Relaxed structures: KIrSe2

In KIrSe2, every K atom was replaced by Na or Rb. Each began in the structure of KIrSe2, and the atoms and the lattice relaxed within its symmetry.

KIrSe2 (R-3m), relaxed in GAM (VASP):
{"group": "R-3m", "cell": {"a": 3.939, "c": 21.514}, "sites": [["Ir", "3b", 0, 0, 0.5], ["K", "3a", 0, 0, 0], ["Se", "6c", 0, 0, 0.2218]]}

NaIrSe2 (R-3m), relaxed in PBEsol (Quantum ESPRESSO):
{"group": "R-3m", "cell": {"a": 3.806, "c": 19.429}, "sites": [["Ir", "3b", 0, 0, 0.5], ["Na", "3a", 0, 0, 0], ["Se", "6c", 0, 0, 0.2285]]}

NaIrSe2 (R-3m), relaxed in GAM (VASP):
{"group": "R-3m", "cell": {"a": 3.869, "c": 20.113}, "sites": [["Ir", "3b", 0, 0, 0.5], ["Na", "3a", 0, 0, 0], ["Se", "6c", 0, 0, 0.2278]]}

RbIrSe2 (R-3m), relaxed in PBEsol (Quantum ESPRESSO):
{"group": "R-3m", "cell": {"a": 3.894, "c": 21.393}, "sites": [["Ir", "3b", 0, 0, 0.5], ["Rb", "3a", 0, 0, 0], ["Se", "6c", 0, 0, 0.2199]]}

RbIrSe2 (R-3m), relaxed in GAM (VASP):
{"group": "R-3m", "cell": {"a": 3.965, "c": 22.328}, "sites": [["Ir", "3b", 0, 0, 0.5], ["Rb", "3a", 0, 0, 0], ["Se", "6c", 0, 0, 0.2191]]}

RbIrSe2 (R-3m), relaxed in HSE06 (VASP):
{"group": "R-3m", "cell": {"a": 3.882, "c": 22.058}, "sites": [["Ir", "3b", 0, 0, 0.5], ["Rb", "3a", 0, 0, 0], ["Se", "6c", 0, 0, 0.2198]]}

RbIrSe2 (R-3m), held on the lattice of KIrSe2, relaxed in r2SCAN (VASP):
{"group": "R-3m", "cell": {"a": 3.88, "c": 21.112}, "sites": [["Ir", "3b", 0, 0, 0.5], ["Rb", "3a", 0, 0, 0], ["Se", "6c", 0, 0, 0.2218]]}

RbIrSe2 (R-3m), held on the lattice of KIrSe2, relaxed in PBEsol (Quantum ESPRESSO):
{"group": "R-3m", "cell": {"a": 3.87, "c": 20.625}, "sites": [["Ir", "3b", 0, 0, 0.5], ["Rb", "3a", 0, 0, 0], ["Se", "6c", 0, 0, 0.2215]]}

RbIrSe2 (R-3m), held on the lattice of KIrSe2, relaxed in GAM (VASP):
{"group": "R-3m", "cell": {"a": 3.939, "c": 21.514}, "sites": [["Ir", "3b", 0, 0, 0.5], ["Rb", "3a", 0, 0, 0], ["Se", "6c", 0, 0, 0.2204]]}

RbIrSe2 (R-3m), held on the lattice of KIrSe2, relaxed in HSE06 (VASP):
{"group": "R-3m", "cell": {"a": 3.859, "c": 21.288}, "sites": [["Ir", "3b", 0, 0, 0.5], ["Rb", "3a", 0, 0, 0], ["Se", "6c", 0, 0, 0.2213]]}
